Relaxed structures: Bi2Te3

In Bi2Te3, a fraction x of the Bi atoms was replaced by Sb. Every composition used one cell of 10 atoms with 4 of these sites, and the atoms and the lattice relaxed.

Bi2Te3 (C2/m), relaxed in PBE+D3(BJ) (VASP):
{"group": "C2/m", "cell": {"a": 7.597, "b": 4.375, "c": 10.542, "beta": 103.5}, "sites": [["Bi", "4i", 0.1021, 0.5, 0.8021], ["Te", "2a", 0, 0, 0], ["Te", "4i", 0.2145, 0, 0.6333]]}

BiSb3Te6 (Pm), relaxed in PBE+D3(BJ) (VASP):
{"group": "Pm", "cell": {"a": 7.446, "b": 4.286, "c": 10.474, "beta": 103.07}, "sites": [["Bi", "1a", 0.6055, 0, 0.8072], ["Sb", "1a", 0.3973, 0, 0.199], ["Sb", "1b", 0.1015, 0.5, 0.8049], ["Sb", "1b", 0.8942, 0.5, 0.1899], ["Te", "1a", 0.0049, 0, 0.0014], ["Te", "1a", 0.2095, 0, 0.6372], ["Te", "1a", 0.7832, 0, 0.358], ["Te", "1b", 0.2808, 0.5, 0.3631], ["Te", "1b", 0.4981, 0.5, 0.0052], ["Te", "1b", 0.7251, 0.5, 0.6341]]}

Sb2Te3 (C2/m), relaxed in PBE+D3(BJ) (VASP) (doubtful):
{"group": "C2/m", "cell": {"a": 7.398, "b": 4.26, "c": 10.437, "beta": 102.89}, "sites": [["Sb", "4i", 0.1048, 0.5, 0.8071], ["Te", "2a", 0, 0, 0], ["Te", "4i", 0.2191, 0, 0.639]]}
